Relaxed structures: TaNbPd

Films of TaNbPd with (100) faces were cut to different thicknesses. Each has the bulk's composition, and bare surfaces. Indices refer to the conventional cell of the ordered crystal (P4/nmm). The in-plane lattice was held at the bulk's, and all atoms relaxed.

TaNbPd (P4/nmm), relaxed in r2SCAN+SOC:
{"group": "P4/nmm", "origin": 2, "cell": {"a": 3.29, "c": 9.371}, "sites": [["Nb", "2c", 0.25, 0.25, 0.4154], ["Pd", "2c", 0.25, 0.25, 0.0852], ["Ta", "2c", 0.25, 0.25, 0.7665]]}

The (100) surface of TaNbPd (P4/nmm), 4.9 Å film, relaxed in r2SCAN:
9
Lattice="3.2896 0 0 0 9.3792 0 0 0 16.2714" pbc="T T F"
Pd 0 0.856 6.49
Nb 0 3.855 6.7
Ta 0 7.131 6.738
Ta 1.645 2.137 8.136
Nb 1.645 5.476 8.136
Pd 1.645 8.718 8.136
Ta 0 7.131 9.533
Nb 0 3.855 9.571
Pd 0 0.856 9.781

The (100) surface of TaNbPd (P4/nmm), 4.9 Å film, relaxed in PBEsol:
9
Lattice="3.2714 0 0 0 9.2852 0 0 0 16.2714" pbc="T T F"
Pd 0 0.832 6.502
Nb 0 3.822 6.701
Ta 0 7.069 6.731
Ta 1.636 2.118 8.136
Nb 1.636 5.424 8.136
Pd 1.636 8.626 8.136
Ta 0 7.069 9.54
Nb 0 3.822 9.571
Pd 0 0.832 9.77

The (100) surface of TaNbPd (P4/nmm), 4.9 Å film, relaxed in r2SCAN+SOC:
9
Lattice="3.2905 0 0 0 9.3714 0 0 0 16.2714" pbc="T T F"
Pd 0 0.849 6.495
Nb 0 3.855 6.698
Ta 0 7.13 6.732
Ta 1.645 2.135 8.136
Nb 1.645 5.473 8.136
Pd 1.645 8.706 8.136
Ta 0 7.13 9.54
Nb 0 3.855 9.574
Pd 0 0.849 9.777

The (100) surface of TaNbPd (P4/nmm), 6.5 Å film, relaxed in r2SCAN:
12
Lattice="3.2896 0 0 0 9.3792 0 0 0 17.9071" pbc="T T F"
Pd 0 0.806 6.511
Nb 0 3.83 6.521
Ta 0 6.999 6.731
Pd 1.645 8.607 8.042
Ta 1.645 2.145 8.085
Nb 1.645 5.437 8.152
Nb 0 3.942 9.755
Ta 0 7.235 9.822
Pd 0 0.772 9.866
Ta 1.645 2.38 11.176
Nb 1.645 5.549 11.387
Pd 1.645 8.573 11.397

The (100) surface of TaNbPd (P4/nmm), 6.5 Å film, relaxed in PBEsol:
12
Lattice="3.2714 0 0 0 9.2852 0 0 0 17.9071" pbc="T T F"
Pd 0 0.797 6.519
Nb 0 3.785 6.536
Ta 0 6.924 6.725
Pd 1.636 8.525 8.046
Ta 1.636 2.122 8.098
Nb 1.636 5.383 8.159
Nb 0 3.902 9.748
Ta 0 7.163 9.809
Pd 0 0.76 9.861
Ta 1.636 2.361 11.182
Nb 1.636 5.5 11.371
Pd 1.636 8.488 11.388

The (100) surface of TaNbPd (P4/nmm), 6.5 Å film, relaxed in r2SCAN+SOC:
12
Lattice="3.2905 0 0 0 9.3714 0 0 0 17.9071" pbc="T T F"
Pd 0 0.803 6.511
Nb 0 3.834 6.524
Ta 0 7.001 6.728
Pd 1.645 8.6 8.044
Ta 1.645 2.142 8.085
Nb 1.645 5.434 8.152
Nb 0 3.937 9.755
Ta 0 7.229 9.822
Pd 0 0.771 9.863
Ta 1.645 2.37 11.179
Nb 1.645 5.537 11.383
Pd 1.645 8.569 11.396

The (100) surface of TaNbPd (P4/nmm), 8.2 Å film, relaxed in r2SCAN:
15
Lattice="3.2896 0 0 0 9.3792 0 0 0 19.5428" pbc="T T F"
Pd 0 0.85 6.529
Nb 0 3.899 6.611
Ta 0 7.069 6.714
Pd 1.645 8.628 8.032
Ta 1.645 2.181 8.1
Nb 1.645 5.474 8.114
Pd 0 0.8 9.771
Nb 0 3.911 9.771
Ta 0 7.237 9.771
Ta 1.645 2.181 11.443
Nb 1.645 5.474 11.429
Pd 1.645 8.628 11.511
Ta 0 7.069 12.829
Nb 0 3.899 12.932
Pd 0 0.85 13.014

The (100) surface of TaNbPd (P4/nmm), 8.2 Å film, relaxed in PBEsol:
15
Lattice="3.2714 0 0 0 9.2852 0 0 0 19.5428" pbc="T T F"
Pd 0 0.829 6.538
Nb 0 3.853 6.63
Ta 0 7.01 6.715
Pd 1.636 8.547 8.05
Ta 1.636 2.157 8.105
Nb 1.636 5.421 8.122
Pd 0 0.791 9.771
Nb 0 3.878 9.771
Ta 0 7.167 9.771
Ta 1.636 2.157 11.437
Nb 1.636 5.421 11.421
Pd 1.636 8.547 11.493
Ta 0 7.01 12.827
Nb 0 3.853 12.913
Pd 0 0.829 13.005

The (100) surface of TaNbPd (P4/nmm), 8.2 Å film, relaxed in r2SCAN+SOC:
15
Lattice="3.2905 0 0 0 9.3714 0 0 0 19.5428" pbc="T T F"
Pd 0 0.845 6.529
Nb 0 3.895 6.609
Ta 0 7.07 6.711
Pd 1.645 8.621 8.037
Ta 1.645 2.178 8.099
Nb 1.645 5.47 8.114
Pd 0 0.802 9.771
Nb 0 3.906 9.771
Ta 0 7.231 9.771
Ta 1.645 2.178 11.444
Nb 1.645 5.47 11.429
Pd 1.645 8.621 11.506
Ta 0 7.07 12.832
Nb 0 3.895 12.934
Pd 0 0.845 13.013
